Relaxed structures: Al3NP2

Biaxial strain was applied to Al3NP2 in the (0001) plane. Positive strain is tensile. Indices refer to the conventional cell of the ordered crystal (P3m1). The atoms and the rest of the lattice relaxed, so that the only stress is the imposed one.

Al3NP2 (P3m1), relaxed in HSE06 (VASP):
{"group": "P3m1", "cell": {"a": 3.605, "c": 8.961}, "sites": [["Al", "1a", 0, 0, 0.0363], ["Al", "1b", "1/3", "2/3", 0.3035], ["Al", "1c", "2/3", "1/3", 0.6683], ["N", "1a", 0, 0, 0.2469], ["P", "1b", "1/3", "2/3", 0.5647], ["P", "1c", "2/3", "1/3", 0.9303]]}

Al3NP2 (P3m1), -1% biaxial strain in the (0001) plane, relaxed in HSE06 (VASP):
{"group": "P3m1", "cell": {"a": 3.569, "c": 9.002}, "sites": [["Al", "1a", 0, 0, 0.0371], ["Al", "1b", "1/3", "2/3", 0.3037], ["Al", "1c", "2/3", "1/3", 0.6691], ["N", "1a", 0, 0, 0.2469], ["P", "1b", "1/3", "2/3", 0.5636], ["P", "1c", "2/3", "1/3", 0.9295]]}

Al3NP2 (P3m1), -1% biaxial strain in the (0001) plane, relaxed in PBEsol (VASP):
{"group": "P3m1", "cell": {"a": 3.568, "c": 9.028}, "sites": [["Al", "1a", 0, 0, 0.0378], ["Al", "1b", "1/3", "2/3", 0.3031], ["Al", "1c", "2/3", "1/3", 0.6693], ["N", "1a", 0, 0, 0.2478], ["P", "1b", "1/3", "2/3", 0.5628], ["P", "1c", "2/3", "1/3", 0.9291]]}

Al3NP2 (P3m1), -1% biaxial strain in the (0001) plane, relaxed in r2SCAN (VASP):
{"group": "P3m1", "cell": {"a": 3.573, "c": 9.0}, "sites": [["Al", "1a", 0, 0, 0.0367], ["Al", "1b", "1/3", "2/3", 0.304], ["Al", "1c", "2/3", "1/3", 0.669], ["N", "1a", 0, 0, 0.2468], ["P", "1b", "1/3", "2/3", 0.5639], ["P", "1c", "2/3", "1/3", 0.9295]]}

Al3NP2 (P3m1), -2% biaxial strain in the (0001) plane, relaxed in HSE06 (VASP):
{"group": "P3m1", "cell": {"a": 3.533, "c": 9.044}, "sites": [["Al", "1a", 0, 0, 0.0379], ["Al", "1b", "1/3", "2/3", 0.304], ["Al", "1c", "2/3", "1/3", 0.6699], ["N", "1a", 0, 0, 0.2469], ["P", "1b", "1/3", "2/3", 0.5625], ["P", "1c", "2/3", "1/3", 0.9287]]}

Al3NP2 (P3m1), -2% biaxial strain in the (0001) plane, relaxed in PBEsol (VASP):
{"group": "P3m1", "cell": {"a": 3.532, "c": 9.073}, "sites": [["Al", "1a", 0, 0, 0.0386], ["Al", "1b", "1/3", "2/3", 0.3034], ["Al", "1c", "2/3", "1/3", 0.6702], ["N", "1a", 0, 0, 0.2477], ["P", "1b", "1/3", "2/3", 0.5617], ["P", "1c", "2/3", "1/3", 0.9283]]}

Al3NP2 (P3m1), -2% biaxial strain in the (0001) plane, relaxed in r2SCAN (VASP):
{"group": "P3m1", "cell": {"a": 3.537, "c": 9.041}, "sites": [["Al", "1a", 0, 0, 0.0375], ["Al", "1b", "1/3", "2/3", 0.3043], ["Al", "1c", "2/3", "1/3", 0.6698], ["N", "1a", 0, 0, 0.2468], ["P", "1b", "1/3", "2/3", 0.5629], ["P", "1c", "2/3", "1/3", 0.9287]]}

Al3NP2 (P3m1), -3% biaxial strain in the (0001) plane, relaxed in HSE06 (VASP):
{"group": "P3m1", "cell": {"a": 3.497, "c": 9.088}, "sites": [["Al", "1a", 0, 0, 0.0388], ["Al", "1b", "1/3", "2/3", 0.3044], ["Al", "1c", "2/3", "1/3", 0.6707], ["N", "1a", 0, 0, 0.2468], ["P", "1b", "1/3", "2/3", 0.5615], ["P", "1c", "2/3", "1/3", 0.9279]]}

Al3NP2 (P3m1), -3% biaxial strain in the (0001) plane, relaxed in PBEsol (VASP):
{"group": "P3m1", "cell": {"a": 3.496, "c": 9.118}, "sites": [["Al", "1a", 0, 0, 0.0395], ["Al", "1b", "1/3", "2/3", 0.3038], ["Al", "1c", "2/3", "1/3", 0.671], ["N", "1a", 0, 0, 0.2476], ["P", "1b", "1/3", "2/3", 0.5606], ["P", "1c", "2/3", "1/3", 0.9275]]}

Al3NP2 (P3m1), -3% biaxial strain in the (0001) plane, relaxed in r2SCAN (VASP):
{"group": "P3m1", "cell": {"a": 3.501, "c": 9.083}, "sites": [["Al", "1a", 0, 0, 0.0383], ["Al", "1b", "1/3", "2/3", 0.3046], ["Al", "1c", "2/3", "1/3", 0.6706], ["N", "1a", 0, 0, 0.2467], ["P", "1b", "1/3", "2/3", 0.5618], ["P", "1c", "2/3", "1/3", 0.9279]]}

Al3NP2 (P3m1), -3% biaxial strain in the (0001) plane, other dimensions held, relaxed in HSE06 (VASP):
{"group": "P3m1", "cell": {"a": 3.497, "c": 8.961}, "sites": [["Al", "1a", 0, 0, 0.0384], ["Al", "1b", "1/3", "2/3", 0.3038], ["Al", "1c", "2/3", "1/3", 0.6701], ["N", "1a", 0, 0, 0.2478], ["P", "1b", "1/3", "2/3", 0.5618], ["P", "1c", "2/3", "1/3", 0.9282]]}

Al3NP2 (P3m1), -3% biaxial strain in the (0001) plane, other dimensions held, relaxed in PBEsol (VASP):
{"group": "P3m1", "cell": {"a": 3.496, "c": 8.978}, "sites": [["Al", "1a", 0, 0, 0.0391], ["Al", "1b", "1/3", "2/3", 0.303], ["Al", "1c", "2/3", "1/3", 0.6703], ["N", "1a", 0, 0, 0.2488], ["P", "1b", "1/3", "2/3", 0.5609], ["P", "1c", "2/3", "1/3", 0.9279]]}

Al3NP2 (P3m1), -3% biaxial strain in the (0001) plane, other dimensions held, relaxed in r2SCAN (VASP):
{"group": "P3m1", "cell": {"a": 3.501, "c": 8.958}, "sites": [["Al", "1a", 0, 0, 0.0379], ["Al", "1b", "1/3", "2/3", 0.304], ["Al", "1c", "2/3", "1/3", 0.67], ["N", "1a", 0, 0, 0.2476], ["P", "1b", "1/3", "2/3", 0.5621], ["P", "1c", "2/3", "1/3", 0.9282]]}
